Computed properties of ScSnGeSbS5 (P3m1)

ScSnGeSbS5 was derived from ScGe2SbTe5 (P3m1; itself made from Ge2Sb2Te5 by substitution) by replacing Te by Se, then replacing 50% of the Ge by Sn in an ordered pattern, then replacing Se by S.

Method
We optimised the atoms and lattice with plane-wave rVV10 in our DFT code, keeping the symmetry. We then ran the hybrid HSE06 (VASP) on the result.

Computing times, on virtual CPUs of a shared Intel Xeon (Granite Rapids) server
Method | k-points | One run
rVV10 (our DFT code) | 7×7×2 | 60 s on 1 CPU
HSE06 (VASP) | 4×4×1 | not given
One run is the wall time to compute the 9-atom cell from scratch, at fixed geometry with those k-points, plus any analysis of its bands, orbitals and charges, which differs between methods.

The HSE06 k-mesh misses a band edge, which was reached by a step of 0.28 eV along the rVV10 bands. The formation energy's elemental references include the S8 molecule. The geometry comes from the rVV10 functional, which tends to make lattice constants too large, by up to about 3%.

Structure
The crystal is trigonal (P3m1). Its primitive cell in POSCAR format:
ScSnGeSbS5
1.0
1.9576 -3.3907 0
1.9576 3.3907 0
0 0 15.7555
Sc Sn Ge Sb S
1 1 1 1 5
Direct
0 0 0.3239
0.3333 0.6667 0.8975
0.6667 0.3333 0.1137
0 0 0.6642
0 0 0.0187
0.6667 0.3333 0.7885
0.3333 0.6667 0.2213
0.3333 0.6667 0.5742
0.6667 0.3333 0.398

Sc has 6 S at 2.54 to 2.78 Å; Sn has 6 S at 2.84 to 2.96 Å; Ge has 6 S at 2.71 to 2.83 Å.

Properties
Method | Band gap (eV) | Formation energy (eV/atom) | Volume per atom (Å³) | Harmonic-mean electron mass (m_e)
rVV10 | 0.67 | −0.861 | 23.24 | 0.697
HSE06 | 0.92 | n/a | n/a | n/a

In rVV10 the gap is indirect.